Relaxed structures: SrAu2

Films of SrAu2 with (11-20) faces were cut to different thicknesses. Each has the bulk's composition, and bare surfaces. The in-plane lattice was held at the bulk's, and all atoms relaxed.

The (11-20) surface of SrAu2 (P6/mmm), 4.8 Å film, relaxed in PBE (VASP):
6
Lattice="3.9375 0 0 0 8.3133 0 0 0 15.3998" pbc="T T F"
Au 0 1.462 6.29
Au 0 6.852 6.29
Sr 1.969 4.157 7.069
Sr 1.969 0 8.331
Au 0 2.695 9.11
Au 0 5.618 9.11

The (11-20) surface of SrAu2 (P6/mmm), 7.2 Å film, relaxed in PBE (VASP):
9
Lattice="3.9375 0 0 0 8.3133 0 0 0 17.7996" pbc="T T F"
Au 0 1.38 6.519
Au 0 6.933 6.519
Sr 1.969 4.157 6.753
Sr 1.969 0 8.9
Au 0 2.774 8.9
Au 0 5.539 8.9
Sr 1.969 4.157 11.046
Au 0 1.38 11.28
Au 0 6.933 11.28

The (11-20) surface of SrAu2 (P6/mmm), 9.6 Å film, relaxed in PBE (VASP):
12
Lattice="3.9375 0 0 0 8.3133 0 0 0 20.1994" pbc="T T F"
Au 0 1.406 6.501
Au 0 6.907 6.501
Sr 1.969 4.157 6.774
Sr 1.969 0 8.826
Au 0 2.779 8.936
Au 0 5.534 8.936
Au 0 1.378 11.263
Au 0 6.935 11.263
Sr 1.969 4.157 11.373
Sr 1.969 0 13.425
Au 0 2.75 13.699
Au 0 5.563 13.699

The (11-20) surface of SrAu2 (P6/mmm), 12.0 Å film, relaxed in PBE (VASP):
15
Lattice="3.9375 0 0 0 8.3133 0 0 0 22.5992" pbc="T T F"
Au 0 1.411 6.482
Au 0 6.902 6.482
Sr 1.969 4.157 6.794
Sr 1.969 0 8.799
Au 0 2.766 8.943
Au 0 5.547 8.943
Au 0 1.365 11.3
Sr 1.969 4.157 11.3
Au 0 6.948 11.3
Au 0 2.766 13.656
Au 0 5.547 13.656
Sr 1.969 0 13.8
Sr 1.969 4.157 15.805
Au 0 1.411 16.117
Au 0 6.902 16.117
